Relaxed structures: TiO2

The outermost plane of O on both faces of a (110) film of TiO2 was replaced by S or Se. The film has 18 atoms in its cell. They relaxed, at the in-plane lattice that an earlier step gave it.

A (110) film of TiO2, about 8 Å thick, relaxed in PBEsol (Quantum ESPRESSO):
18
Lattice="5.4705 -0.0025 0 -2.5998 4.6593 0 0 0 19.6703" pbc="T T F"
O 4.246 0.952 6.34
O -1.375 3.704 6.34
Ti 2.735 -0.001 6.814
Ti -1.3 2.33 7.563
O 2.37 1.376 7.88
O 0.501 3.281 7.88
O -0.284 1.362 9.088
O 3.154 3.295 9.088
Ti 1.435 2.328 9.357
Ti 0 0 10.314
O 1.719 0.967 10.582
O 1.152 3.69 10.582
O 4.536 0.95 11.79
O -1.666 3.707 11.79
Ti 2.735 -0.001 12.107
Ti -1.3 2.33 12.856
O 2.66 1.373 13.33
O 0.211 3.283 13.33

A (110) film of TiO2, about 8 Å thick, with S for the outermost O, relaxed in PBEsol (Quantum ESPRESSO):
18
Lattice="5.4705 -0.0025 0 -2.5998 4.6593 0 0 0 19.9909" pbc="T T F"
S 4.569 0.924 5.99
S -1.698 3.733 5.99
Ti 2.735 -0.001 6.857
Ti -1.3 2.33 7.905
O 2.432 1.352 8.032
O 0.438 3.305 8.032
O -0.284 1.341 9.265
O 3.154 3.316 9.265
Ti 1.435 2.328 9.416
Ti 0 0 10.574
O 1.719 0.988 10.726
O 1.152 3.669 10.726
O 4.474 0.974 11.958
O -1.603 3.683 11.958
Ti 2.735 -0.001 12.086
Ti -1.3 2.33 13.134
S 2.337 1.402 14.001
S 0.533 3.255 14.001

A (110) film of TiO2, about 8 Å thick, with Se for the outermost O, spin-polarized, relaxed in PBEsol (Quantum ESPRESSO):
18
Lattice="5.4705 -0.0025 0 -2.5998 4.6593 0 0 0 19.9909" pbc="T T F"
Se 4.69 1.059 5.752
Se -1.819 3.598 5.752
Ti 2.735 -0.001 6.775
O 2.408 1.35 7.94
O 0.462 3.306 7.94
Ti -1.3 2.33 8.022
O -0.303 1.33 9.282
O 3.173 3.326 9.282
Ti 1.435 2.328 9.354
Ti 0 0 10.637
O 1.738 0.998 10.709
O 1.133 3.659 10.709
Ti 2.735 -0.001 11.969
O 4.497 0.975 12.05
O -1.627 3.681 12.05
Ti -1.3 2.33 13.216
Se 2.216 1.267 14.239
Se 0.654 3.39 14.239
